Relaxed structures: SrO

In SrO, every Sr atom was replaced by Mg, Ca or Ba. Each began in the structure of SrO, and the atoms and the lattice relaxed within its symmetry.

BaO (Fm-3m), held on the lattice of SrO, relaxed in PBEsol (VASP):
{"group": "Fm-3m", "cell": {"a": 5.134}, "sites": [["Ba", "4b", 0, 0, 0.5], ["O", "4a", 0, 0, 0]]}

BaO (Fm-3m), held on the lattice of SrO, relaxed in PBE (Quantum ESPRESSO):
{"group": "Fm-3m", "cell": {"a": 5.194}, "sites": [["Ba", "4b", 0, 0, 0.5], ["O", "4a", 0, 0, 0]]}
